Relaxed structures: Ca2Pt3CuAl4

In Ca2Pt3CuAl4, one Al atom in 12 (site 1 of 3) was replaced by Ni, Ga or Cd. All runs used one cell of 30 atoms, in which the atoms and the lattice relaxed.

Ca2Pt3CuAl4 (C222), relaxed in r2SCAN:
{"group": "C222", "cell": {"a": 6.07, "b": 6.078, "c": 10.055}, "sites": [["Al", "2c", 0, 0.5, 0.5], ["Al", "2d", 0, 0, 0.5], ["Al", "4k", 0.25, 0.25, 0.8789], ["Ca", "4k", 0.25, 0.25, 0.243], ["Cu", "2b", 0, 0.5, 0], ["Pt", "2a", 0, 0, 0], ["Pt", "4k", 0.25, 0.25, 0.633]]}

Ca2Pt3CuAl4 (C222), relaxed in PBEsol:
{"group": "C222", "cell": {"a": 5.893, "b": 5.899, "c": 10.474}, "sites": [["Al", "2c", 0, 0.5, 0.5], ["Al", "2d", 0, 0, 0.5], ["Al", "4k", 0.25, 0.25, 0.874], ["Ca", "4k", 0.25, 0.25, 0.2466], ["Cu", "2b", 0, 0.5, 0], ["Pt", "2a", 0, 0, 0], ["Pt", "4k", 0.25, 0.25, 0.6361]]}

Ca2Pt3CuAl4 (C222), relaxed in r2SCAN+rVV10:
{"group": "C222", "cell": {"a": 6.024, "b": 6.032, "c": 10.106}, "sites": [["Al", "2c", 0, 0.5, 0.5], ["Al", "2d", 0, 0, 0.5], ["Al", "4k", 0.25, 0.25, 0.878], ["Ca", "4k", 0.25, 0.25, 0.2436], ["Cu", "2b", 0, 0.5, 0], ["Pt", "2a", 0, 0, 0], ["Pt", "4k", 0.25, 0.25, 0.6338]]}

Ca2Pt3CuAl4 (C222), relaxed in HSE06:
{"group": "C222", "cell": {"a": 6.159, "b": 6.168, "c": 9.851}, "sites": [["Al", "2c", 0, 0.5, 0.5], ["Al", "2d", 0, 0, 0.5], ["Al", "4k", 0.25, 0.25, 0.8804], ["Ca", "4k", 0.25, 0.25, 0.2435], ["Cu", "2b", 0, 0.5, 0], ["Pt", "2a", 0, 0, 0], ["Pt", "4k", 0.25, 0.25, 0.6308]]}

Ca2Pt3CuAl4 (C222), relaxed in HISS:
{"group": "C222", "cell": {"a": 6.165, "b": 6.178, "c": 9.788}, "sites": [["Al", "2c", 0, 0.5, 0.5], ["Al", "2d", 0, 0, 0.5], ["Al", "4k", 0.25, 0.25, 0.881], ["Ca", "4k", 0.25, 0.25, 0.2438], ["Cu", "2b", 0, 0.5, 0], ["Pt", "2a", 0, 0, 0], ["Pt", "4k", 0.25, 0.25, 0.6306]]}

Ni substituting for Al (site 1 of 3) in Ca2Pt3CuAl4 (C222), 1 in 12, relaxed in r2SCAN:
{"group": "C222", "cell": {"a": 6.004, "b": 18.101, "c": 10.128}, "sites": [["Al", "2d", 0, 0, 0.5], ["Al", "4h", 0, 0.1646, 0.5], ["Al", "4h", 0, 0.3373, 0.5], ["Al", "4k", 0.25, 0.25, 0.127], ["Al", "8l", 0.2499, 0.4158, 0.8785], ["Ca", "4k", 0.25, 0.25, 0.7508], ["Ca", "8l", 0.2489, 0.4184, 0.2467], ["Cu", "2b", 0, 0.5, 0], ["Cu", "4g", 0, 0.1686, 0], ["Ni", "2c", 0, 0.5, 0.5], ["Pt", "2a", 0, 0, 0], ["Pt", "4g", 0, 0.3314, 0], ["Pt", "4k", 0.25, 0.25, 0.3709], ["Pt", "8l", 0.2467, 0.0828, 0.6352]]}

Ni substituting for Al (site 1 of 3) in Ca2Pt3CuAl4 (C222), 1 in 12, relaxed in PBEsol:
{"group": "C222", "cell": {"a": 5.891, "b": 17.868, "c": 10.294}, "sites": [["Al", "2d", 0, 0, 0.5], ["Al", "4h", 0, 0.1629, 0.5], ["Al", "4h", 0, 0.3403, 0.5], ["Al", "4k", 0.25, 0.25, 0.1347], ["Al", "8l", 0.2498, 0.4145, 0.8786], ["Ca", "4k", 0.25, 0.25, 0.7454], ["Ca", "8l", 0.2496, 0.4186, 0.2461], ["Cu", "2b", 0, 0.5, 0], ["Cu", "4g", 0, 0.1713, 0], ["Ni", "2c", 0, 0.5, 0.5], ["Pt", "2a", 0, 0, 0], ["Pt", "4g", 0, 0.329, 0], ["Pt", "4k", 0.25, 0.25, 0.3739], ["Pt", "8l", 0.246, 0.0816, 0.6392]]}

Ni substituting for Al (site 1 of 3) in Ca2Pt3CuAl4 (C222), 1 in 12, relaxed in r2SCAN+rVV10:
{"group": "C222", "cell": {"a": 5.956, "b": 17.991, "c": 10.167}, "sites": [["Al", "2d", 0, 0, 0.5], ["Al", "4h", 0, 0.1642, 0.5], ["Al", "4h", 0, 0.338, 0.5], ["Al", "4k", 0.25, 0.25, 0.1292], ["Al", "8l", 0.2499, 0.4155, 0.8782], ["Ca", "4k", 0.25, 0.25, 0.7494], ["Ca", "8l", 0.2493, 0.4184, 0.2466], ["Cu", "2b", 0, 0.5, 0], ["Cu", "4g", 0, 0.1692, 0], ["Ni", "2c", 0, 0.5, 0.5], ["Pt", "2a", 0, 0, 0], ["Pt", "4g", 0, 0.3309, 0], ["Pt", "4k", 0.25, 0.25, 0.3714], ["Pt", "8l", 0.2469, 0.0824, 0.6364]]}

Ni substituting for Al (site 1 of 3) in Ca2Pt3CuAl4 (C222), 1 in 12, relaxed in HSE06:
{"group": "C222", "cell": {"a": 6.104, "b": 18.36, "c": 9.911}, "sites": [["Al", "2d", 0, 0, 0.5], ["Al", "4h", 0, 0.1638, 0.5], ["Al", "4h", 0, 0.3384, 0.5], ["Al", "4k", 0.25, 0.25, 0.1274], ["Al", "8l", 0.2492, 0.0848, 0.8821], ["Ca", "4k", 0.25, 0.25, 0.7502], ["Ca", "8l", 0.2475, 0.4192, 0.2464], ["Cu", "2b", 0, 0.5, 0], ["Cu", "4g", 0, 0.1703, 0], ["Ni", "2c", 0, 0.5, 0.5], ["Pt", "2a", 0, 0, 0], ["Pt", "4g", 0, 0.3306, 0], ["Pt", "4k", 0.25, 0.25, 0.3753], ["Pt", "8l", 0.2453, 0.083, 0.6346]]}

Ni substituting for Al (site 1 of 3) in Ca2Pt3CuAl4 (C222), 1 in 12, relaxed in HISS:
{"group": "C222", "cell": {"a": 6.112, "b": 18.431, "c": 9.817}, "sites": [["Al", "2d", 0, 0, 0.5], ["Al", "4h", 0, 0.1628, 0.5], ["Al", "4h", 0, 0.3393, 0.5], ["Al", "4k", 0.25, 0.25, 0.1285], ["Al", "8l", 0.2489, 0.0853, 0.8842], ["Ca", "4k", 0.25, 0.25, 0.7492], ["Ca", "8l", 0.2474, 0.4194, 0.2462], ["Cu", "2b", 0, 0.5, 0], ["Cu", "4g", 0, 0.1714, 0], ["Ni", "2c", 0, 0.5, 0.5], ["Pt", "2a", 0, 0, 0], ["Pt", "4g", 0, 0.3299, 0], ["Pt", "4k", 0.25, 0.25, 0.3779], ["Pt", "8l", 0.2451, 0.0828, 0.635]]}

Ga substituting for Al (site 1 of 3) in Ca2Pt3CuAl4 (C222), 1 in 12, relaxed in r2SCAN:
{"group": "C222", "cell": {"a": 6.085, "b": 18.293, "c": 10.004}, "sites": [["Al", "2d", 0, 0, 0.5], ["Al", "4h", 0, 0.1674, 0.5], ["Al", "4h", 0, 0.3323, 0.5], ["Al", "4k", 0.25, 0.25, 0.119], ["Al", "8l", 0.2495, 0.083, 0.8783], ["Ca", "4k", 0.25, 0.25, 0.758], ["Ca", "8l", 0.2491, 0.4167, 0.2445], ["Cu", "2b", 0, 0.5, 0], ["Cu", "4g", 0, 0.1658, 0], ["Ga", "2c", 0, 0.5, 0.5], ["Pt", "2a", 0, 0, 0], ["Pt", "4g", 0, 0.3342, 0], ["Pt", "4k", 0.25, 0.25, 0.366], ["Pt", "8l", 0.2477, 0.0843, 0.6323]]}

Ga substituting for Al (site 1 of 3) in Ca2Pt3CuAl4 (C222), 1 in 12, relaxed in PBEsol:
{"group": "C222", "cell": {"a": 6.006, "b": 18.036, "c": 10.139}, "sites": [["Al", "2d", 0, 0, 0.5], ["Al", "4h", 0, 0.1671, 0.5], ["Al", "4h", 0, 0.3328, 0.5], ["Al", "4k", 0.25, 0.25, 0.1221], ["Al", "8l", 0.2493, 0.0833, 0.8769], ["Ca", "4k", 0.25, 0.25, 0.7565], ["Ca", "8l", 0.2492, 0.4168, 0.245], ["Cu", "2b", 0, 0.5, 0], ["Cu", "4g", 0, 0.1665, 0], ["Ga", "2c", 0, 0.5, 0.5], ["Pt", "2a", 0, 0, 0], ["Pt", "4g", 0, 0.3338, 0], ["Pt", "4k", 0.25, 0.25, 0.3655], ["Pt", "8l", 0.2477, 0.0841, 0.6341]]}

Ga substituting for Al (site 1 of 3) in Ca2Pt3CuAl4 (C222), 1 in 12, relaxed in r2SCAN+rVV10:
{"group": "C222", "cell": {"a": 6.051, "b": 18.185, "c": 10.023}, "sites": [["Al", "2d", 0, 0, 0.5], ["Al", "4h", 0, 0.1673, 0.5], ["Al", "4h", 0, 0.3324, 0.5], ["Al", "4k", 0.25, 0.25, 0.1197], ["Al", "8l", 0.2494, 0.0831, 0.8779], ["Ca", "4k", 0.25, 0.25, 0.7576], ["Ca", "8l", 0.249, 0.4167, 0.2448], ["Cu", "2b", 0, 0.5, 0], ["Cu", "4g", 0, 0.1659, 0], ["Ga", "2c", 0, 0.5, 0.5], ["Pt", "2a", 0, 0, 0], ["Pt", "4g", 0, 0.3341, 0], ["Pt", "4k", 0.25, 0.25, 0.3656], ["Pt", "8l", 0.2478, 0.0842, 0.633]]}

Ga substituting for Al (site 1 of 3) in Ca2Pt3CuAl4 (C222), 1 in 12, relaxed in HSE06:
{"group": "C222", "cell": {"a": 6.168, "b": 18.558, "c": 9.814}, "sites": [["Al", "2d", 0, 0, 0.5], ["Al", "4h", 0, 0.1676, 0.5], ["Al", "4h", 0, 0.3322, 0.5], ["Al", "4k", 0.25, 0.25, 0.1174], ["Al", "8l", 0.2494, 0.083, 0.8794], ["Ca", "4k", 0.25, 0.25, 0.7575], ["Ca", "8l", 0.249, 0.4166, 0.2449], ["Cu", "2b", 0, 0.5, 0], ["Cu", "4g", 0, 0.1657, 0], ["Ga", "2c", 0, 0.5, 0.5], ["Pt", "2a", 0, 0, 0], ["Pt", "4g", 0, 0.3344, 0], ["Pt", "4k", 0.25, 0.25, 0.3678], ["Pt", "8l", 0.2474, 0.0845, 0.6299]]}

Ga substituting for Al (site 1 of 3) in Ca2Pt3CuAl4 (C222), 1 in 12, relaxed in HISS:
{"group": "C222", "cell": {"a": 6.171, "b": 18.586, "c": 9.749}, "sites": [["Al", "2d", 0, 0, 0.5], ["Al", "4h", 0, 0.1677, 0.5], ["Al", "4h", 0, 0.332, 0.5], ["Al", "4k", 0.25, 0.25, 0.1163], ["Al", "8l", 0.2493, 0.0829, 0.8798], ["Ca", "4k", 0.25, 0.25, 0.7573], ["Ca", "8l", 0.2489, 0.4165, 0.2453], ["Cu", "2b", 0, 0.5, 0], ["Cu", "4g", 0, 0.1654, 0], ["Ga", "2c", 0, 0.5, 0.5], ["Pt", "2a", 0, 0, 0], ["Pt", "4g", 0, 0.3346, 0], ["Pt", "4k", 0.25, 0.25, 0.3677], ["Pt", "8l", 0.2478, 0.0844, 0.6293]]}

Cd substituting for Al (site 1 of 3) in Ca2Pt3CuAl4 (C222), 1 in 12, relaxed in r2SCAN:
{"group": "C222", "cell": {"a": 6.122, "b": 18.419, "c": 10.008}, "sites": [["Al", "2d", 0, 0, 0.5], ["Al", "4h", 0, 0.1717, 0.5], ["Al", "4h", 0, 0.332, 0.5], ["Al", "4k", 0.25, 0.25, 0.1157], ["Al", "8l", 0.2492, 0.4177, 0.8798], ["Ca", "4k", 0.25, 0.25, 0.7609], ["Ca", "8l", 0.2497, 0.0845, 0.2421], ["Cd", "2c", 0, 0.5, 0.5], ["Cu", "2b", 0, 0.5, 0], ["Cu", "4g", 0, 0.1649, 0], ["Pt", "2a", 0, 0, 0], ["Pt", "4g", 0, 0.3345, 0], ["Pt", "4k", 0.25, 0.25, 0.3632], ["Pt", "8l", 0.2314, 0.0898, 0.6357]]}

Cd substituting for Al (site 1 of 3) in Ca2Pt3CuAl4 (C222), 1 in 12, relaxed in PBEsol:
{"group": "C222", "cell": {"a": 6.06, "b": 18.207, "c": 10.087}, "sites": [["Al", "2d", 0, 0, 0.5], ["Al", "4h", 0, 0.1705, 0.5], ["Al", "4h", 0, "1/3", 0.5], ["Al", "4k", 0.25, 0.25, 0.1205], ["Al", "8l", 0.2495, 0.4169, 0.8802], ["Ca", "4k", 0.25, 0.25, 0.7588], ["Ca", "8l", 0.2496, 0.4163, 0.2419], ["Cd", "2c", 0, 0.5, 0.5], ["Cu", "2b", 0, 0.5, 0], ["Cu", "4g", 0, 0.1669, 0], ["Pt", "2a", 0, 0, 0], ["Pt", "4g", 0, 0.3331, 0], ["Pt", "4k", 0.25, 0.25, 0.3647], ["Pt", "8l", 0.2318, 0.0892, 0.6382]]}

Cd substituting for Al (site 1 of 3) in Ca2Pt3CuAl4 (C222), 1 in 12, relaxed in r2SCAN+rVV10:
{"group": "C222", "cell": {"a": 6.089, "b": 18.321, "c": 10.016}, "sites": [["Al", "2d", 0, 0, 0.5], ["Al", "4h", 0, 0.1716, 0.5], ["Al", "4h", 0, 0.3321, 0.5], ["Al", "4k", 0.25, 0.25, 0.1162], ["Al", "8l", 0.2492, 0.4178, 0.8795], ["Ca", "4k", 0.25, 0.25, 0.7607], ["Ca", "8l", 0.2499, 0.4156, 0.2425], ["Cd", "2c", 0, 0.5, 0.5], ["Cu", "2b", 0, 0.5, 0], ["Cu", "4g", 0, 0.1649, 0], ["Pt", "2a", 0, 0, 0], ["Pt", "4g", 0, 0.3345, 0], ["Pt", "4k", 0.25, 0.25, 0.3627], ["Pt", "8l", 0.2316, 0.0897, 0.6363]]}

Cd substituting for Al (site 1 of 3) in Ca2Pt3CuAl4 (C222), 1 in 12, relaxed in HSE06:
{"group": "C222", "cell": {"a": 6.171, "b": 18.64, "c": 9.894}, "sites": [["Al", "2d", 0, 0, 0.5], ["Al", "4h", 0, 0.173, 0.5], ["Al", "4h", 0, 0.3315, 0.5], ["Al", "4k", 0.25, 0.25, 0.1123], ["Al", "8l", 0.2495, 0.4182, 0.8791], ["Ca", "4k", 0.25, 0.25, 0.761], ["Ca", "8l", 0.2498, 0.415, 0.2434], ["Cd", "2c", 0, 0.5, 0.5], ["Cu", "2b", 0, 0.5, 0], ["Cu", "4g", 0, 0.1634, 0], ["Pt", "2a", 0, 0, 0], ["Pt", "4g", 0, 0.3358, 0], ["Pt", "4k", 0.25, 0.25, 0.3625], ["Pt", "8l", 0.2301, 0.0904, 0.6329]]}

Cd substituting for Al (site 1 of 3) in Ca2Pt3CuAl4 (C222), 1 in 12, relaxed in HISS:
{"group": "C222", "cell": {"a": 6.171, "b": 18.68, "c": 9.828}, "sites": [["Al", "2d", 0, 0, 0.5], ["Al", "4h", 0, 0.1737, 0.5], ["Al", "4h", 0, 0.331, 0.5], ["Al", "4k", 0.25, 0.25, 0.1097], ["Al", "8l", 0.2495, 0.4186, 0.8787], ["Ca", "4k", 0.25, 0.25, 0.7614], ["Ca", "8l", 0.2498, 0.4147, 0.244], ["Cd", "2c", 0, 0.5, 0.5], ["Cu", "2b", 0, 0.5, 0], ["Cu", "4g", 0, 0.1622, 0], ["Pt", "2a", 0, 0, 0], ["Pt", "4g", 0, 0.3366, 0], ["Pt", "4k", 0.25, 0.25, 0.3614], ["Pt", "8l", 0.23, 0.0905, 0.6316]]}
